Relaxed structures: Zr2SSeTe2

In Zr2SSeTe2, one Te atom in 8 (site 1 of 2) was replaced by As or Br. All runs used one cell of 24 atoms, in which the atoms and the lattice relaxed.

As substituting for Te (site 1 of 2) in Zr2SSeTe2 (P3m1), 1 in 8, relaxed in PBE+D3(BJ) (VASP):
{"group": "P3m1", "cell": {"a": 7.533, "c": 12.835}, "sites": [["As", "1a", 0, 0, 0.661], ["S", "1b", "1/3", "2/3", 0.3749], ["S", "3d", 0.329, 0.1645, 0.3755], ["Se", "1a", 0, 0, 0.8583], ["Se", "3d", 0.0114, 0.5057, 0.8791], ["Te", "1b", "1/3", "2/3", 0.1157], ["Te", "3d", 0.3337, 0.1669, 0.1145], ["Te", "3d", 0.5013, 0.0027, 0.5967], ["Zr", "1a", 0, 0, 0.2696], ["Zr", "1b", "1/3", "2/3", 0.7487], ["Zr", "3d", 0, 0.5, 0.2705], ["Zr", "3d", 0.3651, 0.1825, 0.7543]]}

Br substituting for Te (site 1 of 2) in Zr2SSeTe2 (P3m1), 1 in 8, relaxed in PBE+D3(BJ) (VASP):
{"group": "P3m1", "cell": {"a": 7.422, "c": 13.062}, "sites": [["Br", "1a", 0, 0, 0.6159], ["S", "1b", "1/3", "2/3", 0.3749], ["S", "3d", 0.3318, 0.1659, 0.3756], ["Se", "1a", 0, 0, 0.875], ["Se", "3d", 0.5019, 0.0039, 0.8784], ["Te", "1b", "1/3", "2/3", 0.1158], ["Te", "3d", 0.3334, 0.1667, 0.1157], ["Te", "3d", 0.5001, 0.0003, 0.6035], ["Zr", "1a", 0, 0, 0.2697], ["Zr", "1b", "1/3", "2/3", 0.7575], ["Zr", "3d", 0.3369, 0.1684, 0.7544], ["Zr", "3d", 0.5, 0, 0.2694]]}
